Relaxed structures: BaCaF2Cl2

In BaCaF2Cl2, one F atom in 8 was replaced by O, S or Se. All runs used one cell of 24 atoms, in which the atoms and the lattice relaxed.

BaCaF2Cl2 (P4mm), relaxed in LDA (Quantum ESPRESSO):
{"group": "P4mm", "cell": {"a": 4.042, "c": 6.907}, "sites": [["Ba", "1a", 0, 0, 0.2085], ["Ca", "1b", 0.5, 0.5, 0.8044], ["Cl", "1a", 0, 0, 0.6554], ["Cl", "1b", 0.5, 0.5, 0.3782], ["F", "2c", 0, 0.5, 0.9767]]}

O substituting for F in BaCaF2Cl2 (P4mm), 1 in 8, spin-polarized, relaxed in LDA (Quantum ESPRESSO):
{"group": "Imm2", "cell": {"a": 8.094, "b": 8.155, "c": 13.694}, "sites": [["Ba", "4c", 0.2439, 0, 0.3508], ["Ba", "4c", 0.2493, 0, 0.8561], ["Ca", "4d", 0, 0.2472, 0.6542], ["Ca", "4d", 0, 0.255, 0.1513], ["Cl", "4c", 0.2453, 0.5, 0.5822], ["Cl", "4c", 0.248, 0, 0.5764], ["Cl", "4d", 0, 0.252, 0.9386], ["Cl", "4d", 0, 0.2527, 0.441], ["F", "2a", 0, 0, 0.7396], ["F", "2b", 0, 0.5, 0.2401], ["F", "2b", 0, 0.5, 0.7405], ["F", "8e", 0.2475, 0.246, 0.739], ["O", "2a", 0, 0, 0.2226]]}

S substituting for F in BaCaF2Cl2 (P4mm), 1 in 8, spin-polarized, relaxed in LDA (Quantum ESPRESSO):
24
Lattice="0 0 8.3751 -0.1806 -8.5052 0 6.8931 4.3975 4.1875" pbc="T T T"
Ca 1.148 -2.189 2.036
F 0.022 -4.213 2.155
Ca 1.36 -6.057 2.468
F -0.076 -6.243 4.202
Ba 5.283 -4.191 4.202
Cl 2.255 -4.115 4.202
F 0.084 -2.184 4.202
Ba 5.349 0.079 4.202
Cl 2.272 0.353 4.202
F 6.807 2.147 4.202
Ca 1.36 -6.057 5.936
F 0.022 -4.213 6.249
Cl 4.226 -1.975 6.22
Cl 4.253 2.25 6.332
F 6.883 4.06 6.312
Ca 1.148 -2.189 6.368
S 0.619 -6.583 8.389
Ba 5.352 -4.095 8.389
Cl 2.318 -3.83 8.389
Cl 2.206 -0.356 8.389
Ba 5.256 0.187 8.389
Cl 4.253 2.25 10.446
F 6.883 4.06 10.467
Cl 4.226 -1.975 10.559

Se substituting for F in BaCaF2Cl2 (P4mm), 1 in 8, spin-polarized, relaxed in LDA (Quantum ESPRESSO):
24
Lattice="0.015 0.2579 8.4342 -0.0319 -8.6456 -0.2561 6.7952 4.477 4.3569" pbc="T T T"
Ca 1.177 -2.038 1.976
F 0.093 -4.098 2.121
Ca 1.55 -5.821 2.327
Cl 2.275 0.289 3.861
F 0.066 -6.335 3.999
Ba 5.293 -4.212 4.028
F 0.188 -2.031 4.164
Ba 5.319 0.165 4.295
F 6.742 2.299 4.281
Cl 2.254 -4.296 4.393
Ca 1.514 -6.83 5.672
Cl 4.185 -2.004 6.151
F 0.152 0.039 6.169
Ca 1.179 -2.042 6.357
Cl 4.214 2.248 6.417
F 6.678 4.173 6.371
Se 0.858 -6.281 8.243
Ba 5.361 -4.048 8.209
Cl 2.311 -0.166 8.217
Cl 2.339 -3.607 8.617
Ba 5.366 0.318 8.559
Cl 4.261 -1.753 10.607
Cl 4.274 2.617 10.581
F 6.723 0.651 10.651
